Relaxed structures from a DFT study of La on Ti's site in Pb2ZrTiO6 (R3m)

They can include metastable forms and reference structures, such as a clean host or a free molecule. Learned potentials proposed many of the starting structures, and made any amorphous part.

A periodic cell (LaO36Pb12Ti5Zr6, charge -1), relaxed in r2SCAN:
60
Lattice="5.7339 -6.621 -4.7477 -2.867 8.2762 -4.7477 5.7339 6.621 4.7477" pbc="T T T"
O 1.747 2.884 -7.861
La 2.854 1.64 -6.165
O 7.038 5.5 -5.367
O 4.416 0.229 -5.327
O 3.269 3.69 -5.317
O 6.078 -1.825 -5.18
O 1.348 5.741 -5.23
O 4.289 6.119 -5.143
Pb 5.762 3.397 -4.813
Zr 5.788 -0.012 -3.85
Zr 8.584 4.947 -3.893
Zr 2.844 4.978 -3.841
O 8.085 6.674 -3.101
O -1.207 8.603 -3.101
O 4.311 -1.07 -2.885
O 1.674 9.259 -2.858
O 7.382 -0.781 -2.821
O 1.585 -0.69 -2.806
O 5.523 1.697 -2.822
O 1.432 3.907 -2.843
O 7.175 3.891 -2.828
O 4.471 4.227 -2.838
O -1.277 4.332 -2.809
O 2.742 6.767 -2.824
O 4.421 8.876 -2.758
Pb 5.756 -3.225 -2.532
Pb 8.638 1.689 -2.465
Pb 0.063 6.549 -2.511
Pb 5.596 6.584 -2.483
Pb 2.944 1.593 -2.409
Ti 2.886 -1.675 -1.498
Ti 8.585 -1.641 -1.473
Ti 0.042 3.303 -1.479
Ti 5.743 3.314 -1.488
Ti 2.845 8.225 -1.45
O 3.157 0.032 -0.663
O 8.831 0.027 -0.556
O 1.326 2.222 -0.581
O 4.199 2.602 -0.58
O 9.882 2.748 -0.607
O 7.05 2.347 -0.506
O 5.809 4.902 -0.496
O 1.318 7.605 -0.548
O 6.615 7.616 -0.531
O 3.075 9.898 -0.504
O 4.242 12.568 -0.516
O 4.006 7.219 -0.412
Pb 5.753 -0.016 -0.066
Pb 2.895 4.923 -0.051
Pb 8.67 4.881 -0.072
Pb 5.621 9.903 -0.037
Zr 2.92 1.631 0.856
Zr 8.581 1.67 0.863
Zr 5.704 6.571 0.931
O 2.593 3.313 1.926
O 8.412 3.42 1.918
O 4.297 5.474 1.932
O 5.408 8.367 1.902
Pb 5.707 3.295 2.28
Pb 5.744 6.616 4.578

A periodic cell (LaO36Pb12Ti5Zr6, charge +1), relaxed in r2SCAN:
60
Lattice="5.7339 -6.621 -4.7477 -2.867 8.2762 -4.7477 5.7339 6.621 4.7477" pbc="T T T"
O 4.174 2.622 -7.88
O 1.361 2.879 -7.187
La 3.109 1.737 -6.061
O 1.805 3.748 -6.074
O 4.269 5.597 -5.368
O 7.083 5.637 -5.281
O 6.07 -1.805 -5.234
O 4.462 0.217 -5.246
O 1.397 6.084 -5.039
Pb 2.934 -1.666 -4.752
Pb 6.001 3.495 -4.83
Zr 2.882 5.071 -3.876
Zr 5.851 0.032 -3.807
Zr 8.664 5.032 -3.837
O 1.335 3.997 -3.025
O 8.352 6.807 -3.018
O 5.871 1.768 -2.859
O 4.273 3.919 -2.949
O 6.994 4.225 -2.857
O 1.485 8.889 -2.875
Pb 6.011 -3.125 -2.824
O 4.31 -0.994 -2.788
O 7.302 -0.911 -2.752
O 4.169 9.104 -2.794
O 2.957 6.629 -2.739
Pb 8.776 1.592 -2.452
Pb 2.874 1.707 -2.437
Pb 0.221 6.472 -2.44
Pb 5.871 6.562 -2.449
Ti 5.755 3.292 -1.557
Ti 2.979 -1.662 -1.495
Ti 8.652 -1.659 -1.466
Ti 0.041 3.29 -1.504
Ti 2.891 8.279 -1.45
O 4.361 2.346 -0.652
O 1.555 2.435 -0.711
O 2.774 0.036 -0.643
O 5.584 4.912 -0.557
O 7.171 2.528 -0.526
O 1.45 7.389 -0.547
O 6.935 7.384 -0.509
O 2.745 9.903 -0.454
O 4.269 12.426 -0.516
O 8.62 -0.066 -0.387
O 10.109 2.48 -0.434
O 4.173 7.458 -0.398
Pb 0.258 0.022 -0.268
Pb 5.729 0.001 -0.066
Pb 2.926 4.997 -0.105
Pb 5.551 9.819 -0.031
Zr 3.004 1.669 0.836
Zr 8.518 1.706 0.839
Zr 5.729 6.563 0.893
O 2.889 3.406 1.831
O 8.449 3.429 1.934
O 7.211 5.725 1.932
O 4.197 5.739 2.024
O 5.591 8.317 1.963
O 4.329 10.79 2.08
Pb 5.904 3.392 2.297

A periodic cell (LaO36Pb12Ti5Zr6, charge +3), relaxed in r2SCAN:
60
Lattice="5.7339 -6.621 -4.7477 -2.867 8.2762 -4.7477 5.7339 6.621 4.7477" pbc="T T T"
La 2.968 1.649 -6.18
O 7.09 5.512 -5.396
O 4.384 0.202 -5.276
O 4.248 5.95 -5.283
O 2.701 3.617 -5.238
O 5.99 -1.837 -5.071
O 1.359 6.011 -5.037
Pb 3.079 -1.791 -4.81
Pb 5.77 3.616 -4.785
Zr 8.632 4.889 -4.003
Zr 2.804 5.028 -3.859
Zr 5.797 0.069 -3.83
O 7.277 8.509 -3.323
O 7.207 7.052 -3.224
O -1.261 8.641 -3.187
O 7.319 -0.873 -2.862
O 7.186 4.012 -2.858
O 4.392 -1.087 -2.794
O 5.544 1.817 -2.791
O 4.592 4.562 -2.843
O 2.863 6.819 -2.771
O 1.769 9.278 -2.847
O 1.391 4.087 -2.727
O 4.636 8.689 -2.67
Pb 5.915 -3.069 -2.611
O -1.394 4.432 -2.637
Pb 0.071 6.456 -2.571
Pb 8.766 1.672 -2.526
Pb 2.99 1.674 -2.419
Pb 5.266 6.618 -2.166
Ti 2.95 -1.689 -1.51
Ti 8.613 -1.6 -1.503
Ti 5.834 3.321 -1.476
Ti 0.071 3.345 -1.448
Ti 2.747 8.294 -1.45
O 3.091 0.12 -0.742
O 8.586 0.06 -0.694
O 1.419 2.298 -0.597
O 4.258 2.677 -0.603
O 5.837 5.037 -0.581
O 6.634 7.641 -0.587
Pb 0.324 0.093 -0.471
O 1.326 7.667 -0.505
O 3.128 9.932 -0.458
O 7.073 2.45 -0.376
O 10.018 2.547 -0.445
O 4.027 7.221 -0.402
O 4.267 12.673 -0.386
Pb 5.756 -0.112 -0.166
Pb 2.849 4.912 -0.073
Pb 5.776 9.88 -0.131
Zr 2.99 1.637 0.844
Zr 8.579 1.628 0.808
Zr 5.764 6.606 0.957
O 2.682 3.319 1.891
O 4.304 5.533 1.93
O 7.332 5.799 1.924
O 5.479 8.396 1.924
O 8.608 3.231 2.116
Pb 5.696 3.408 2.191

A periodic cell (LaO36Pb12Ti5Zr6, charge +2, atomic moments summing to 0.9 μB), relaxed in r2SCAN:
60
Lattice="5.7339 -6.621 -4.7477 -2.867 8.2762 -4.7477 5.7339 6.621 4.7477" pbc="T T T"
La 3.024 1.675 -6.14
O 7.079 5.532 -5.369
O 4.405 0.184 -5.267
O 2.564 3.675 -5.313
O 4.271 5.91 -5.239
O 6.04 -1.83 -5.101
O 1.354 6.037 -5.049
Pb 3.065 -1.784 -4.825
Pb 5.816 3.567 -4.76
Zr 8.644 4.912 -4.004
Zr 5.83 0.041 -3.836
Zr 2.833 5.002 -3.846
O 7.46 7.239 -3.281
O 7.343 8.704 -3.27
O -1.258 8.614 -3.19
O 7.117 4.096 -2.86
O 4.39 -1.099 -2.813
O 7.33 -0.898 -2.832
O 5.602 1.746 -2.769
O 1.333 4.07 -2.788
O 4.425 4.21 -2.84
O 2.809 6.782 -2.763
O 1.736 9.256 -2.849
O 4.527 8.823 -2.672
Pb 5.887 -3.076 -2.592
O -1.431 4.445 -2.621
Pb 0.105 6.46 -2.556
Pb 8.765 1.682 -2.505
Pb 3.024 1.686 -2.422
Pb 5.378 6.623 -2.307
Ti 2.95 -1.687 -1.52
Ti 8.615 -1.604 -1.486
Ti 0.073 3.339 -1.452
Ti 5.784 3.329 -1.487
Ti 2.809 8.266 -1.436
O 3.095 0.125 -0.749
O 8.631 0.05 -0.654
O 1.416 2.3 -0.606
O 4.259 2.619 -0.571
O 6.697 7.625 -0.574
Pb 0.314 0.076 -0.486
O 9.993 2.606 -0.467
O 5.761 4.974 -0.536
O 1.342 7.642 -0.504
O 7.086 2.457 -0.413
O 4.043 7.27 -0.388
O 3.052 9.942 -0.433
O 4.262 12.659 -0.409
Pb 5.697 -0.095 -0.134
Pb 2.895 4.913 -0.067
Pb 5.8 9.873 -0.141
Zr 8.542 1.653 0.808
Zr 2.971 1.627 0.858
Zr 5.755 6.603 0.917
O 2.699 3.313 1.906
O 4.301 5.533 1.942
O 7.311 5.812 1.928
O 5.461 8.381 1.932
O 8.616 3.26 2.099
Pb 5.669 3.381 2.189

A periodic cell (LaO36Pb12Ti5Zr6, charge +3), relaxed in r2SCAN:
60
Lattice="5.7339 -6.621 -4.7477 -2.867 8.2762 -4.7477 5.7339 6.621 4.7477" pbc="T T T"
O 3.931 2.913 -7.962
O 3.854 -0.109 -7.677
La 2.931 1.622 -6.203
O 5.073 1.09 -5.372
O 5.435 -1.61 -5.331
O 2.453 3.668 -5.294
O 4.336 5.779 -5.282
O 7.208 5.97 -5.153
O 1.366 6.203 -5.136
Pb 0.002 3.543 -4.975
Pb 5.878 3.403 -4.822
Zr 8.676 4.927 -3.879
Zr 2.917 5.045 -3.875
Zr 5.732 -0.043 -3.793
O 6.947 8.635 -3.03
O 7.224 -1.125 -2.93
O 1.057 4.648 -2.897
O 3.111 6.824 -2.883
O 3.106 -3.303 -2.76
O 4.111 -0.697 -2.825
O 6.008 1.774 -2.834
O 4.234 3.934 -2.828
O 1.085 8.526 -2.762
O 4.014 9.3 -2.781
O 0.375 1.747 -2.677
O 7.045 4.363 -2.719
Pb 5.677 -3.257 -2.575
Pb 8.545 1.648 -2.553
Pb 5.686 6.491 -2.522
Pb 2.867 1.718 -2.429
Pb 0.236 6.544 -2.279
Ti 2.838 -1.604 -1.496
Ti 5.668 3.242 -1.498
Ti -0.1 3.349 -1.535
Ti 3.036 8.241 -1.484
Ti 8.62 -1.632 -1.413
O 2.498 0.123 -0.671
O 8.341 0.053 -0.623
O 4.43 2.177 -0.56
O 1.795 3.109 -0.639
O 1.848 6.744 -0.562
O 7.072 6.811 -0.577
O 4.363 12.141 -0.645
O 7.17 2.748 -0.454
O 4.428 7.713 -0.462
O 10.231 2.352 -0.438
O 5.037 4.864 -0.428
O 2.541 9.786 -0.427
Pb 5.732 -0.082 -0.135
Pb 8.537 4.833 -0.084
Pb 2.908 4.898 0.147
Zr 2.881 1.609 0.85
Zr 8.55 1.63 0.876
Zr 5.732 6.682 0.935
O 3.13 3.387 1.883
O 7.077 5.463 1.866
O 4.067 5.926 1.906
O 4.259 10.364 1.914
Pb 5.8 3.385 2.186
Pb 5.687 6.704 4.5

A periodic cell (LaO36Pb12Ti5Zr6, charge +1), relaxed in r2SCAN:
60
Lattice="5.7339 -6.621 -4.7477 -2.867 8.2762 -4.7477 5.7339 6.621 4.7477" pbc="T T T"
O 4.016 2.857 -7.883
O 3.292 0.024 -7.817
La 2.917 1.589 -6.129
O 2.466 3.69 -5.385
O 5.504 -1.674 -5.267
O 5.023 1.11 -5.312
O 4.355 5.743 -5.284
O 7.197 5.89 -5.254
O 1.381 6.155 -5.147
Pb 5.87 3.349 -4.859
Pb 0.007 3.503 -4.938
Zr 8.602 4.911 -3.878
Zr 2.889 4.976 -3.875
Zr 5.737 -0.057 -3.837
O 6.936 8.691 -2.968
O 7.199 -1.142 -2.894
O 4.264 3.852 -2.899
O 1.233 4.256 -2.906
O 3.041 6.766 -2.874
O 3.102 -3.289 -2.766
O 4.103 -0.695 -2.826
O 6.075 1.732 -2.807
O 4.08 9.25 -2.782
O 0.279 1.664 -2.666
O 7.002 4.317 -2.696
O 1.327 8.862 -2.719
Pb 5.706 -3.307 -2.618
Pb 8.612 1.617 -2.555
Pb 5.696 6.533 -2.5
Pb 0.209 6.582 -2.531
Pb 2.804 1.753 -2.404
Ti 2.86 -1.624 -1.504
Ti 5.683 3.224 -1.537
Ti -0.056 3.39 -1.537
Ti 3.011 8.238 -1.498
Ti 8.591 -1.654 -1.434
O 8.334 0.047 -0.619
O 2.519 0.071 -0.611
O 4.417 2.146 -0.619
O 1.795 3.057 -0.583
O 7.06 6.745 -0.567
O 4.386 12.129 -0.603
O 10.195 2.363 -0.453
O 4.986 4.839 -0.463
O 1.885 6.804 -0.464
O 4.47 7.676 -0.51
O 7.137 2.772 -0.408
O 2.582 9.731 -0.385
Pb 5.753 -0.074 -0.106
Pb 8.545 4.805 -0.071
Pb 2.869 4.93 0.128
Zr 2.947 1.632 0.867
Zr 8.587 1.638 0.851
Zr 5.709 6.647 0.94
O 3.133 3.445 1.841
O 7.065 5.426 1.876
O 4.026 5.943 1.885
O 4.299 10.497 1.937
Pb 5.805 3.329 2.207
Pb 5.734 6.608 4.607

A periodic cell (LaO36Pb12Ti5Zr6, atomic moments summing to 0.9 μB), relaxed in r2SCAN:
60
Lattice="5.7339 -6.621 -4.7477 -2.867 8.2762 -4.7477 5.7339 6.621 4.7477" pbc="T T T"
O 4.009 2.852 -8.047
La 3.056 1.763 -6.273
O 7.102 5.544 -5.426
O 4.45 0.228 -5.341
O 1.366 5.676 -5.252
O 4.365 5.547 -5.218
Pb 0.127 3.451 -5.065
Pb 6.056 3.474 -5.04
Pb 2.999 -1.587 -4.943
O 5.858 -2.036 -4.83
O 2.478 3.132 -4.505
Zr 5.865 0.016 -3.907
Zr 8.679 4.984 -3.941
Zr 2.938 5.051 -3.887
O 8.307 6.794 -3.222
O 5.579 1.799 -2.955
O 2.727 6.831 -2.895
O 6.946 4.23 -2.806
O 3.99 9.247 -2.832
Pb 5.961 -3.104 -2.723
O 4.161 -0.793 -2.744
Pb 0.29 6.707 -2.672
Pb 5.945 6.752 -2.68
Pb 3.156 1.816 -2.551
Pb 8.902 1.824 -2.629
O 1.16 4.513 -2.608
O 7.065 -0.869 -2.489
O 4.118 4.091 -2.489
O 1.242 9.125 -2.521
O 6.726 9.085 -2.438
Ti 8.667 -1.617 -1.554
Ti 2.947 8.312 -1.56
Ti 2.954 -1.622 -1.526
Ti 0.103 3.392 -1.55
Ti 5.804 3.371 -1.533
O 1.644 2.417 -0.918
O 4.433 2.213 -0.581
O 7.159 2.357 -0.633
O 7.179 6.933 -0.55
O 4.294 7.401 -0.596
O 10.158 2.259 -0.479
O 1.51 7.22 -0.523
O 4.314 12.267 -0.533
O 2.812 -0.148 -0.36
Pb 0.217 0.073 -0.426
O 8.542 -0.215 -0.253
Pb 5.947 0.112 -0.317
Pb 3.015 5.048 -0.338
O 2.722 9.74 -0.26
O 5.577 4.713 -0.244
Zr 2.989 1.711 0.801
Zr 8.648 1.705 0.801
Zr 5.772 6.646 0.832
O 2.711 3.506 1.737
O 5.639 8.46 1.79
O 8.478 3.426 1.885
O 4.125 5.887 2.014
Pb 5.959 3.449 2.097
O 7.093 5.75 2.102
O 4.17 10.763 2.22

A periodic cell (LaO36Pb12Ti5Zr6, charge -1), relaxed in r2SCAN:
60
Lattice="5.7339 -6.621 -4.7477 -2.867 8.2762 -4.7477 5.7339 6.621 4.7477" pbc="T T T"
O 4.02 2.817 -8.031
La 3.05 1.762 -6.265
O 7.1 5.538 -5.423
O 4.451 0.256 -5.312
O 4.379 5.57 -5.213
O 1.349 5.736 -5.222
Pb 0.132 3.463 -5.075
Pb 6.055 3.462 -5.024
Pb 3.033 -1.589 -4.928
O 5.821 -2.017 -4.827
O 2.437 3.247 -4.646
Zr 5.875 0.028 -3.891
Zr 2.948 5.046 -3.893
Zr 8.682 4.979 -3.938
O 8.303 6.79 -3.223
O 5.683 1.783 -2.923
O 2.724 6.848 -2.904
O 4.192 -0.847 -2.753
O 6.947 4.236 -2.806
O 3.978 9.251 -2.839
Pb 5.961 -3.101 -2.722
Pb 0.296 6.7 -2.67
Pb 5.942 6.738 -2.676
Pb 3.08 1.76 -2.587
Pb 8.912 1.833 -2.613
O 1.185 4.515 -2.594
O 7.071 -0.888 -2.488
O 4.126 4.076 -2.517
O 1.23 9.122 -2.521
O 6.706 9.059 -2.438
Ti 2.939 8.304 -1.564
Ti 2.963 -1.617 -1.537
Ti 8.666 -1.622 -1.546
Ti 5.791 3.346 -1.546
Ti 0.134 3.388 -1.521
O 1.623 2.466 -0.847
O 4.438 2.218 -0.566
O 7.167 2.374 -0.613
O 4.297 7.412 -0.599
O 10.154 2.258 -0.472
O 7.175 6.929 -0.549
O 1.517 7.205 -0.536
O 4.301 12.285 -0.533
O 2.792 -0.12 -0.397
Pb 0.229 0.072 -0.418
O 8.543 -0.208 -0.259
Pb 5.938 0.124 -0.321
O 5.558 4.714 -0.258
Pb 3.013 5.005 -0.345
O 2.706 9.739 -0.261
Zr 2.979 1.714 0.792
Zr 8.643 1.7 0.805
Zr 5.764 6.633 0.824
O 2.712 3.502 1.749
O 5.665 8.447 1.803
O 8.481 3.405 1.904
O 4.126 5.881 2.014
Pb 5.96 3.453 2.092
O 7.089 5.726 2.079
O 4.177 10.763 2.211

A periodic cell (LaO36Pb12Ti5Zr6, charge +3), relaxed in HSE06:
60
Lattice="5.7339 -6.621 -4.7477 -2.867 8.2762 -4.7477 5.7339 6.621 4.7477" pbc="T T T"
La 2.966 1.661 -6.186
O 7.088 5.543 -5.401
O 4.395 0.223 -5.27
O 4.246 5.973 -5.306
O 2.764 3.604 -5.186
O 5.959 -1.851 -5.096
O 1.368 5.99 -5.079
Pb 3.109 -1.793 -4.763
Pb 5.759 3.654 -4.758
Zr 5.79 0.089 -3.813
Zr 2.785 5.04 -3.841
O 7.264 8.502 -3.329
O 7.185 7.086 -3.204
O -1.281 8.68 -3.196
O 7.309 -0.887 -2.879
O 7.176 4.019 -2.876
O 4.598 4.654 -2.858
O 4.384 -1.069 -2.796
O 5.554 1.831 -2.798
O 2.803 6.834 -2.792
O 1.75 9.272 -2.847
O 1.369 4.102 -2.735
O -1.395 4.404 -2.677
O 4.638 8.653 -2.733
Pb 5.921 -3.039 -2.56
Pb 8.795 1.677 -2.499
Pb 0.047 6.413 -2.533
Pb 3.007 1.651 -2.388
Pb 5.282 6.634 -2.152
Ti 2.941 -1.702 -1.492
Ti 8.604 -1.579 -1.501
Ti 5.849 3.319 -1.457
Ti 2.713 8.269 -1.457
Ti 0.086 3.331 -1.429
O 3.074 0.096 -0.731
O 8.59 0.06 -0.718
O 1.43 2.304 -0.615
O 4.276 2.668 -0.617
O 5.837 5.028 -0.586
O 6.643 7.636 -0.573
O 10.029 2.513 -0.468
O 1.344 7.623 -0.506
O 3.106 9.923 -0.483
Pb 0.337 0.102 -0.445
O 7.094 2.468 -0.396
O 4.038 7.224 -0.45
O 4.271 12.649 -0.407
Pb 5.741 -0.107 -0.119
Pb 5.775 9.847 -0.083
Pb 2.86 4.917 -0.038
Zr 2.9 11.474 0.731
Zr 8.584 1.629 0.816
Zr 2.99 1.633 0.851
Zr 5.777 6.587 0.953
O 2.706 3.321 1.871
O 4.292 5.553 1.913
O 7.326 5.778 1.918
O 5.499 8.382 1.908
O 8.629 3.232 2.084
Pb 5.658 3.421 2.212

A periodic cell (LaO36Pb12Ti5Zr6, charge +1), relaxed in HSE06:
60
Lattice="5.7339 -6.621 -4.7477 -2.867 8.2762 -4.7477 5.7339 6.621 4.7477" pbc="T T T"
O 4.209 2.565 -7.887
O 1.373 2.862 -7.243
La 3.092 1.701 -6.086
O 1.797 3.68 -6.144
O 4.253 5.626 -5.369
O 6.052 -1.82 -5.258
O 7.062 5.643 -5.293
O 4.494 0.249 -5.238
O 1.386 6.027 -5.085
Pb 5.976 3.503 -4.799
Pb 2.945 -1.651 -4.702
Zr 2.89 5.089 -3.853
Zr 5.855 0.054 -3.785
Zr 8.66 5.02 -3.839
O 1.357 3.99 -3.035
O 4.289 3.954 -2.964
O 8.349 6.783 -3.033
O 7.004 4.194 -2.866
O 1.501 8.929 -2.881
Pb 6.013 -3.091 -2.778
O 4.313 -1.007 -2.805
O 7.299 -0.926 -2.773
O 5.837 1.766 -2.842
O 2.926 6.657 -2.754
O 4.178 9.096 -2.811
Pb 8.803 1.604 -2.426
Pb 2.882 1.732 -2.413
Pb 0.227 6.467 -2.377
Pb 5.858 6.553 -2.421
Ti 2.991 -1.657 -1.478
Ti 8.651 -1.643 -1.454
Ti 0.033 3.283 -1.486
Ti 5.755 3.294 -1.533
Ti 2.895 8.285 -1.425
O 2.807 0.029 -0.656
O 1.526 2.418 -0.709
O 4.338 2.384 -0.653
O 5.584 4.906 -0.571
O 7.152 2.524 -0.523
O 10.086 2.478 -0.477
O 1.464 7.4 -0.535
O 6.925 7.356 -0.519
O 2.753 9.91 -0.468
O 4.258 12.439 -0.526
O 8.618 -0.054 -0.422
O 4.176 7.461 -0.429
Pb 0.286 0.008 -0.247
Pb 2.929 4.985 -0.053
Pb 5.736 0.027 -0.008
Pb 5.576 9.85 -0.007
Zr 2.998 1.672 0.844
Zr 8.504 1.717 0.848
Zr 5.725 6.571 0.902
O 2.866 3.399 1.827
O 8.456 3.43 1.921
O 7.208 5.723 1.91
O 5.589 8.318 1.942
O 4.19 5.726 2.007
O 4.345 10.781 2.042
Pb 5.907 3.405 2.32

A periodic cell (LaO36Pb12Ti5Zr6, charge -1), relaxed in HSE06:
60
Lattice="5.7339 -6.621 -4.7477 -2.867 8.2762 -4.7477 5.7339 6.621 4.7477" pbc="T T T"
O 1.717 2.83 -7.868
La 2.855 1.648 -6.151
O 7.057 5.539 -5.376
O 4.444 0.281 -5.328
O 3.183 3.706 -5.329
O 6.029 -1.825 -5.203
O 1.36 5.796 -5.238
O 4.302 6.089 -5.175
Pb 2.963 -1.743 -4.75
Pb 5.757 3.425 -4.753
Pb 2.893 8.255 -4.758
Zr 8.584 4.939 -3.897
Zr 5.79 0.001 -3.834
Zr 2.837 4.978 -3.823
O 8.165 6.666 -3.097
O -1.23 8.652 -3.099
O 4.305 -1.036 -2.886
O 1.402 3.946 -2.855
O 7.139 3.925 -2.859
O 4.451 4.215 -2.855
O 1.651 9.222 -2.874
O 7.371 -0.807 -2.836
O 5.553 1.709 -2.844
O -1.295 4.274 -2.839
O 2.758 6.771 -2.836
O 4.397 8.896 -2.797
Pb 5.751 -3.209 -2.495
Pb 0.047 6.57 -2.473
Pb 5.603 6.587 -2.458
Pb 2.943 1.579 -2.383
Pb 8.667 1.697 -2.438
Ti 2.884 -1.684 -1.485
Ti 8.58 -1.632 -1.465
Ti 0.049 3.304 -1.464
Ti 5.742 3.319 -1.481
Ti 2.849 8.216 -1.445
O 3.095 0.027 -0.675
O 8.797 0.031 -0.582
O 1.353 2.257 -0.603
O 4.216 2.564 -0.606
O 9.909 2.709 -0.617
O 6.649 7.538 -0.556
O 1.352 7.562 -0.559
O 7.076 2.391 -0.537
O 5.765 4.889 -0.518
O 3.034 9.899 -0.532
O 4.261 12.522 -0.542
O 4.035 7.253 -0.445
Pb 2.887 4.937 0.001
Pb 5.601 9.88 0.025
Zr 2.926 1.639 0.862
Zr 8.578 1.67 0.861
Zr 5.712 6.561 0.938
O 2.628 3.319 1.91
O 8.47 3.417 1.907
O 4.275 5.498 1.911
O 7.302 5.873 1.914
O 5.45 8.353 1.885
Pb 5.704 3.294 2.31
Pb 5.754 6.622 4.633

A periodic cell (LaO36Pb12Ti5Zr6, net moment 1 μB), relaxed in HSE06:
60
Lattice="5.7339 -6.621 -4.7477 -2.867 8.2762 -4.7477 5.7339 6.621 4.7477" pbc="T T T"
O 1.711 2.814 -7.886
O 4.506 2.036 -7.817
La 2.861 1.624 -6.145
O 7.047 5.547 -5.367
O 4.282 0.057 -5.269
O 3.157 3.696 -5.329
O 6.117 -1.795 -5.236
O 1.325 5.783 -5.188
O 4.302 6.099 -5.177
Pb 5.782 3.423 -4.777
Pb 3.03 -1.77 -4.603
Zr 8.586 4.933 -3.898
Zr 5.825 -0.021 -3.846
Zr 2.866 4.978 -3.823
O 8.141 6.657 -3.094
O 1.647 -0.765 -2.971
O 4.356 -1.119 -2.853
O 5.522 1.685 -2.874
O 1.412 3.938 -2.855
O 7.141 3.903 -2.869
O -1.276 4.272 -2.87
O 1.648 9.225 -2.884
O 7.387 -0.785 -2.84
O 4.451 4.207 -2.847
O 2.714 6.764 -2.82
O 4.373 8.886 -2.788
Pb 5.787 -3.255 -2.514
Pb 8.661 1.718 -2.451
Pb 0.069 6.532 -2.505
Pb 5.633 6.571 -2.481
Pb 2.978 1.617 -2.387
Ti 8.593 -1.633 -1.471
Ti 0.098 3.332 -1.484
Ti 5.754 3.321 -1.482
Ti 2.828 8.217 -1.453
Ti 2.899 -1.691 -1.441
O 3.064 0.023 -0.685
O 8.822 0.05 -0.584
O 1.329 2.274 -0.573
O 4.217 2.568 -0.604
O 9.855 2.877 -0.572
O 1.252 7.595 -0.587
O 6.59 7.6 -0.584
O 4.24 12.54 -0.556
O 7.053 2.354 -0.539
O 5.805 4.899 -0.543
O 3.007 9.895 -0.536
O 3.972 7.254 -0.403
Pb 5.748 -0.018 -0.025
Pb 2.915 4.922 -0.019
Pb 5.609 9.905 -0.006
Zr 2.92 1.638 0.864
Zr 8.556 1.634 0.861
Zr 5.694 6.591 0.915
O 2.639 3.329 1.916
O 8.447 3.399 1.921
O 4.307 5.496 1.919
O 5.454 8.34 1.935
Pb 5.684 3.293 2.298
Pb 5.752 6.605 4.637

A periodic cell (LaO36Pb12Ti5Zr6, charge +2, net moment 1 μB), relaxed in HSE06:
60
Lattice="5.7339 -6.621 -4.7477 -2.867 8.2762 -4.7477 5.7339 6.621 4.7477" pbc="T T T"
La 3.022 1.685 -6.156
O 7.08 5.566 -5.369
O 4.416 0.216 -5.254
O 2.569 3.657 -5.276
O 4.272 5.908 -5.257
O 5.999 -1.845 -5.115
O 1.353 6.02 -5.076
Pb 3.096 -1.771 -4.778
Pb 0.089 3.233 -4.85
Pb 5.802 3.589 -4.73
Zr 5.826 0.056 -3.815
Zr 2.836 4.997 -3.828
O 7.415 7.31 -3.268
O 7.314 8.73 -3.27
O -1.277 8.651 -3.202
O 7.114 4.096 -2.886
O 4.428 4.216 -2.859
O 1.72 9.22 -2.86
O 4.387 -1.086 -2.811
O 7.319 -0.925 -2.842
O 5.62 1.755 -2.779
O 1.32 4.09 -2.784
O 2.798 6.777 -2.777
O -1.426 4.415 -2.664
O 4.524 8.8 -2.735
Pb 5.888 -3.052 -2.543
Pb 8.8 1.686 -2.48
Pb 0.095 6.418 -2.524
Pb 3.033 1.674 -2.393
Pb 5.388 6.667 -2.271
Ti 2.948 -1.695 -1.496
Ti 8.607 -1.588 -1.476
Ti 5.785 3.334 -1.479
Ti 0.086 3.331 -1.435
Ti 2.782 8.24 -1.439
O 8.618 0.049 -0.677
O 3.066 0.104 -0.744
O 1.428 2.312 -0.618
O 4.275 2.603 -0.586
O 5.747 4.976 -0.559
O 6.711 7.617 -0.563
Pb 0.329 0.087 -0.46
O 10 2.578 -0.498
O 1.373 7.58 -0.508
O 3.025 9.93 -0.47
O 7.095 2.484 -0.431
O 4.063 7.289 -0.431
O 4.257 12.638 -0.431
Pb 5.7 -0.09 -0.082
Pb 2.897 4.914 -0.023
Zr 2.916 11.489 0.724
Zr 8.536 1.674 0.807
Zr 2.979 1.621 0.861
Zr 5.768 6.593 0.921
O 2.739 3.313 1.884
O 4.29 5.559 1.929
O 7.303 5.787 1.912
O 5.491 8.368 1.921
O 8.632 3.272 2.07
Pb 5.633 3.407 2.215

A periodic cell (LaO36Pb12Ti5Zr6, charge +3), relaxed in HSE06:
60
Lattice="5.7339 -6.621 -4.7477 -2.867 8.2762 -4.7477 5.7339 6.621 4.7477" pbc="T T T"
O 3.93 2.905 -7.976
O 3.853 -0.122 -7.661
La 2.93 1.621 -6.2
O 5.068 1.071 -5.368
O 5.433 -1.621 -5.344
O 2.473 3.667 -5.286
O 4.34 5.8 -5.29
O 7.198 5.962 -5.175
O 1.369 6.193 -5.198
Pb 0.021 3.558 -4.955
Pb 5.907 3.405 -4.775
Zr 8.689 4.933 -3.867
Zr 2.937 5.041 -3.872
Zr 5.728 -0.045 -3.788
O 6.954 8.665 -3.034
O 7.22 -1.123 -2.939
O 1.056 4.699 -2.92
O 3.135 6.829 -2.904
O 3.075 -3.3 -2.785
O 4.107 -0.702 -2.846
O 6.003 1.772 -2.838
O 4.248 3.94 -2.842
O 1.053 8.487 -2.788
O 4.019 9.286 -2.788
O 0.357 1.747 -2.677
O 7.062 4.358 -2.741
Pb 5.679 -3.258 -2.552
Pb 8.537 1.659 -2.532
Pb 5.703 6.481 -2.491
Pb 2.852 1.722 -2.42
Pb 0.227 6.541 -2.246
Ti 2.847 -1.593 -1.489
Ti 5.65 3.228 -1.473
Ti -0.116 3.358 -1.521
Ti 3.057 8.226 -1.469
Ti 8.623 -1.628 -1.404
O 2.501 0.123 -0.684
O 1.791 3.128 -0.656
O 8.362 0.045 -0.622
O 4.419 2.173 -0.577
O 1.873 6.722 -0.575
O 7.066 6.833 -0.566
O 4.373 12.152 -0.643
O 10.225 2.367 -0.458
O 7.147 2.742 -0.462
O 4.429 7.709 -0.479
O 5.004 4.845 -0.438
O 2.561 9.771 -0.436
Pb 5.743 -0.099 -0.107
Pb 8.523 4.839 -0.045
Pb 2.898 4.89 0.174
Zr 2.88 1.601 0.859
Zr 8.532 1.624 0.89
Zr 5.733 6.693 0.942
O 3.121 3.379 1.853
O 7.067 5.467 1.857
O 4.065 5.919 1.888
O 4.272 10.371 1.896
Pb 5.809 3.401 2.22
Pb 5.674 6.725 4.515
